Crystal record: HfTi2Ir9 (P-3m1)

This crystal was modelled from TiIr3 (Pm-3m) by replacing 33.3% of the Ti by Hf in an ordered pattern.

The geometry is from r2SCAN (VASP, 450 eV cutoff) under symmetry constraints. Values from the machine-learned potential PET-OMAD-S follow a separate relaxation.

Computing times, on virtual CPUs of a shared AMD EPYC server
Method | k-points | One run
r2SCAN (VASP) | 7×7×5 | not given
rSCAN (VASP) | 7×7×5 | not given
TM (VASP) | 7×7×5 | not given
HSE06 (VASP) | 8×8×6 | not given
PET-OMAD-S | n/a | under 1 s on 1 CPU
PBEsol+DMFT (w2dynamics) | 8×8×6 | 17 min on 8 CPUs
One run is the wall time to compute the 12-atom cell from scratch, at fixed geometry with those k-points, plus any analysis of its bands, orbitals and charges, which differs between methods. HSE06 (VASP) takes its exact exchange from every second k-point along each axis. DMFT's k-points and times are for primitive cells, which can have fewer atoms, and one run covers its bands and all the iterations of its loop.

The thermal expansion is from quasi-harmonic theory to first order, for the perfect crystal. Against 74 measured crystals, r2SCAN's mean coefficient was typically 10% off, and one time in ten 30% or more. PBEsol's was no worse, at 9% and 21%. The phonons were computed in supercells, with k-meshes of their own and a smearing of 0.3 eV. The learned potential's expansion is only a rough guide: typically 10% off PBEsol's, and at times a third or more. A metal's electrons add a small part, which the learned potential leaves out. The heat capacity is that of harmonic phonons and any free electrons at the static lattice, with the work of expansion. Against 65 measured crystals, the heat capacity in r2SCAN or PBEsol was typically 1.5% off, and one time in ten 5% or more.

Property | Method and value
Formation energy (eV/atom) | r2SCAN gives −0.816, PET-OMAD-S gives −0.730
Volume per atom (Å³) | r2SCAN gives 14.68, PET-OMAD-S gives 14.41
Mean linear thermal expansion coefficient at 300 K (10⁻⁶/K) | r2SCAN gives 6.73, PET-OMAD-S gives 7.35
Heat capacity at constant pressure at 300 K (J/(K·mol of atoms)) | r2SCAN gives 24.6, PET-OMAD-S gives 24.1

It has no band gap in r2SCAN, and the states at the Fermi level are mainly Ir d. It has none in HSE06 either. Dynamical mean-field theory (PBEsol+DMFT in w2dynamics; U = 3.7 eV and J = 0.57 eV on Ti d) describes the paramagnet at 600 K. Such results depend on U and J. The paramagnet is a Fermi liquid. It has a mass enhancement of 1.0 and no large unscreened d moment.

At 0 K, r2SCAN finds no imaginary vibration at the zone centre. Its r2SCAN energy of mixing from TiIr3 and HfIr3 in the Pm-3m structure is +9 meV/atom.

data_HfTi2Ir9
_symmetry_space_group_name_H-M 'P-3m1'
_symmetry_Int_Tables_number 164
_cell_length_a 5.498
_cell_length_b 5.498
_cell_length_c 6.729
_cell_angle_alpha 90
_cell_angle_beta 90
_cell_angle_gamma 120
loop_
_atom_site_label
_atom_site_fract_x
_atom_site_fract_y
_atom_site_fract_z
Hf1 0 0 0
Ti1 0.6667 0.3333 0.331
Ir1 0 0.5 0
Ir2 0.1686 0.3371 0.3375